Relaxed structures: TiTa2NbC2

In TiTa2NbC2, every Ta atom was replaced by Mo, Hf or W. Each began in the structure of TiTa2NbC2, and the atoms and the lattice relaxed within its symmetry.

TiTa2NbC2 (Pm), relaxed in PBEsol:
{"group": "Pm", "cell": {"a": 4.91, "b": 3.064, "c": 5.351, "beta": 91.18}, "sites": [["C", "1a", 0.005, 0, 0.4988], ["C", "1b", 0.0022, 0.5, 0.0016], ["Nb", "1b", 0.7451, 0.5, 0.6599], ["Ta", "1a", 0.2507, 0, 0.8371], ["Ta", "1a", 0.7492, 0, 0.1643], ["Ti", "1b", 0.2479, 0.5, 0.3383]]}

TiTa2NbC2 (Pm), relaxed in r2SCAN+rVV10:
{"group": "Pm", "cell": {"a": 4.927, "b": 3.082, "c": 5.369, "beta": 90.88}, "sites": [["C", "1a", 0.0049, 0, 0.499], ["C", "1b", 0.0023, 0.5, 0.0014], ["Nb", "1b", 0.7432, 0.5, 0.6607], ["Ta", "1a", 0.2508, 0, 0.8363], ["Ta", "1a", 0.7489, 0, 0.1654], ["Ti", "1b", 0.2499, 0.5, 0.3372]]}

TiTa2NbC2 (Pm), relaxed in HSE06:
{"group": "Pm", "cell": {"a": 4.929, "b": 3.085, "c": 5.353, "beta": 90.22}, "sites": [["C", "1a", 0.0052, 0, 0.4988], ["C", "1b", 0.0021, 0.5, 0.0015], ["Nb", "1b", 0.7455, 0.5, 0.6634], ["Ta", "1a", 0.25, 0, 0.8336], ["Ta", "1a", 0.7494, 0, 0.1684], ["Ti", "1b", 0.2478, 0.5, 0.3343]]}

TiTa2NbC2 (Pm), relaxed in HISS:
{"group": "Pm", "cell": {"a": 4.918, "b": 3.077, "c": 5.336, "beta": 90.1}, "sites": [["C", "1a", 0.0055, 0, 0.4985], ["C", "1b", 0.0021, 0.5, 0.0018], ["Nb", "1b", 0.7452, 0.5, 0.6639], ["Ta", "1a", 0.25, 0, 0.8332], ["Ta", "1a", 0.7493, 0, 0.169], ["Ti", "1b", 0.2478, 0.5, 0.3336]]}

TiMo2NbC2 (Pm), relaxed in PBEsol:
{"group": "Pm", "cell": {"a": 4.744, "b": 3.052, "c": 5.255, "beta": 90.52}, "sites": [["C", "1a", 0.0057, 0, 0.503], ["C", "1b", 0.0011, 0.5, 0.9964], ["Mo", "1a", 0.2389, 0, 0.1715], ["Mo", "1a", 0.7597, 0, 0.8275], ["Nb", "1b", 0.7375, 0.5, 0.3284], ["Ti", "1b", 0.2571, 0.5, 0.6731]]}

TiMo2NbC2 (Pm), relaxed in r2SCAN+rVV10:
{"group": "Pm", "cell": {"a": 4.763, "b": 3.069, "c": 5.274, "beta": 90.65}, "sites": [["C", "1a", 0.0057, 0, 0.503], ["C", "1b", 0.0011, 0.5, 0.9963], ["Mo", "1a", 0.2394, 0, 0.1731], ["Mo", "1a", 0.7592, 0, 0.8261], ["Nb", "1b", 0.7356, 0.5, 0.327], ["Ti", "1b", 0.2589, 0.5, 0.6745]]}

TiMo2NbC2 (Pm), relaxed in HSE06:
{"group": "Pm", "cell": {"a": 4.744, "b": 3.058, "c": 5.255, "beta": 90.71}, "sites": [["C", "1a", 0.0059, 0, 0.5034], ["C", "1b", 0.0011, 0.5, 0.9958], ["Mo", "1a", 0.2368, 0, 0.174], ["Mo", "1a", 0.7614, 0, 0.8251], ["Nb", "1b", 0.7366, 0.5, 0.3262], ["Ti", "1b", 0.2582, 0.5, 0.6755]]}

TiMo2NbC2 (Pm), relaxed in HISS:
{"group": "Pm", "cell": {"a": 4.732, "b": 3.049, "c": 5.231, "beta": 90.72}, "sites": [["C", "1a", 0.0062, 0, 0.5036], ["C", "1b", 0.0013, 0.5, 0.9952], ["Mo", "1a", 0.2364, 0, 0.1746], ["Mo", "1a", 0.7617, 0, 0.8246], ["Nb", "1b", 0.736, 0.5, 0.3256], ["Ti", "1b", 0.2585, 0.5, 0.6762]]}

TiHf2NbC2 (Pm), relaxed in PBEsol:
{"group": "Pm", "cell": {"a": 5.26, "b": 3.197, "c": 5.448, "beta": 106.53}, "sites": [["C", "1a", 0.0079, 0, 0.5044], ["C", "1b", 0.0007, 0.5, 0.9977], ["Hf", "1a", 0.2575, 0, 0.231], ["Hf", "1a", 0.7418, 0, 0.7659], ["Nb", "1b", 0.7762, 0.5, 0.2697], ["Ti", "1b", 0.2158, 0.5, 0.7313]]}

TiHf2NbC2 (Pm), relaxed in r2SCAN+rVV10:
{"group": "Pm", "cell": {"a": 5.228, "b": 3.225, "c": 5.453, "beta": 103.74}, "sites": [["C", "1a", 0.009, 0, 0.5042], ["C", "1b", 0.0004, 0.5, 0.9981], ["Hf", "1a", 0.2575, 0, 0.219], ["Hf", "1a", 0.742, 0, 0.777], ["Nb", "1b", 0.7757, 0.5, 0.2809], ["Ti", "1b", 0.2154, 0.5, 0.7208]]}

TiHf2NbC2 (Pm), relaxed in HSE06:
{"group": "Pm", "cell": {"a": 5.18, "b": 3.233, "c": 5.437, "beta": 98.61}, "sites": [["C", "1a", 0.0062, 0, 0.5021], ["C", "1b", 0.0006, 0.5, 0.999], ["Hf", "1a", 0.2582, 0, 0.1984], ["Hf", "1a", 0.7423, 0, 0.7983], ["Nb", "1b", 0.7815, 0.5, 0.3018], ["Ti", "1b", 0.2112, 0.5, 0.7003]]}

TiHf2NbC2 (Pm), relaxed in HISS:
{"group": "Pm", "cell": {"a": 5.163, "b": 3.22, "c": 5.422, "beta": 97.53}, "sites": [["C", "1a", 0.0067, 0, 0.5024], ["C", "1b", 0.0004, 0.5, 0.9991], ["Hf", "1a", 0.2582, 0, 0.1936], ["Hf", "1a", 0.7418, 0, 0.8028], ["Nb", "1b", 0.7813, 0.5, 0.3056], ["Ti", "1b", 0.2115, 0.5, 0.6964]]}

TiW2NbC2 (Pm), relaxed in PBEsol:
{"group": "Pm", "cell": {"a": 4.747, "b": 3.044, "c": 5.256, "beta": 90.25}, "sites": [["C", "1a", 0.0063, 0, 0.4966], ["C", "1b", 0.0016, 0.5, 0.0041], ["Nb", "1b", 0.7372, 0.5, 0.6675], ["Ti", "1b", 0.2567, 0.5, 0.331], ["W", "1a", 0.2424, 0, 0.8319], ["W", "1a", 0.7558, 0, 0.169]]}

TiW2NbC2 (Pm), relaxed in r2SCAN+rVV10:
{"group": "Pm", "cell": {"a": 4.765, "b": 3.056, "c": 5.269, "beta": 90.19}, "sites": [["C", "1a", 0.0064, 0, 0.4965], ["C", "1b", 0.0018, 0.5, 0.0043], ["Nb", "1b", 0.735, 0.5, 0.6684], ["Ti", "1b", 0.2586, 0.5, 0.3301], ["W", "1a", 0.2424, 0, 0.8308], ["W", "1a", 0.7556, 0, 0.1698]]}

TiW2NbC2 (Pm), relaxed in HSE06:
{"group": "Pm", "cell": {"a": 4.758, "b": 3.047, "c": 5.259, "beta": 90.16}, "sites": [["C", "1a", 0.0067, 0, 0.4961], ["C", "1b", 0.0019, 0.5, 0.0047], ["Nb", "1b", 0.737, 0.5, 0.6688], ["Ti", "1b", 0.2565, 0.5, 0.3297], ["W", "1a", 0.2408, 0, 0.8305], ["W", "1a", 0.757, 0, 0.1702]]}

TiW2NbC2 (Pm), relaxed in HISS:
{"group": "Pm", "cell": {"a": 4.749, "b": 3.034, "c": 5.236, "beta": 90.24}, "sites": [["C", "1a", 0.007, 0, 0.4959], ["C", "1b", 0.0022, 0.5, 0.0051], ["Nb", "1b", 0.7366, 0.5, 0.6685], ["Ti", "1b", 0.2564, 0.5, 0.3299], ["W", "1a", 0.2408, 0, 0.8308], ["W", "1a", 0.7569, 0, 0.1698]]}

TiW2NbC2 (Pm), held on the lattice of TiTa2NbC2, relaxed in r2SCAN:
{"group": "Pm", "cell": {"a": 4.938, "b": 3.091, "c": 5.378, "beta": 90.72}, "sites": [["C", "1a", 0.0058, 0, 0.4973], ["C", "1b", 0.0019, 0.5, 0.0035], ["Nb", "1b", 0.7372, 0.5, 0.6684], ["Ti", "1b", 0.2552, 0.5, 0.331], ["W", "1a", 0.2349, 0, 0.8294], ["W", "1a", 0.7649, 0, 0.1704]]}

TiW2NbC2 (Pm), held on the lattice of TiTa2NbC2, relaxed in PBEsol:
{"group": "Pm", "cell": {"a": 4.91, "b": 3.064, "c": 5.351, "beta": 91.18}, "sites": [["C", "1a", 0.0056, 0, 0.4974], ["C", "1b", 0.0019, 0.5, 0.0033], ["Nb", "1b", 0.7398, 0.5, 0.666], ["Ti", "1b", 0.2528, 0.5, 0.3334], ["W", "1a", 0.2365, 0, 0.8324], ["W", "1a", 0.7634, 0, 0.1675]]}

TiW2NbC2 (Pm), held on the lattice of TiTa2NbC2, relaxed in r2SCAN+rVV10:
{"group": "Pm", "cell": {"a": 4.927, "b": 3.082, "c": 5.368, "beta": 90.85}, "sites": [["C", "1a", 0.0059, 0, 0.4972], ["C", "1b", 0.002, 0.5, 0.0036], ["Nb", "1b", 0.737, 0.5, 0.6679], ["Ti", "1b", 0.2555, 0.5, 0.3315], ["W", "1a", 0.2361, 0, 0.8302], ["W", "1a", 0.7635, 0, 0.1696]]}

TiW2NbC2 (Pm), held on the lattice of TiTa2NbC2, relaxed in HSE06:
{"group": "Pm", "cell": {"a": 4.929, "b": 3.086, "c": 5.353, "beta": 90.24}, "sites": [["C", "1a", 0.0061, 0, 0.4968], ["C", "1b", 0.0021, 0.5, 0.004], ["Nb", "1b", 0.7393, 0.5, 0.6695], ["Ti", "1b", 0.2532, 0.5, 0.3298], ["W", "1a", 0.2336, 0, 0.8286], ["W", "1a", 0.7658, 0, 0.1713]]}

TiW2NbC2 (Pm), held on the lattice of TiTa2NbC2, relaxed in HISS:
{"group": "Pm", "cell": {"a": 4.918, "b": 3.079, "c": 5.334, "beta": 90.02}, "sites": [["C", "1a", 0.0066, 0, 0.4964], ["C", "1b", 0.0023, 0.5, 0.0045], ["Nb", "1b", 0.7386, 0.5, 0.6702], ["Ti", "1b", 0.2535, 0.5, 0.3288], ["W", "1a", 0.2331, 0, 0.8278], ["W", "1a", 0.7659, 0, 0.1721]]}
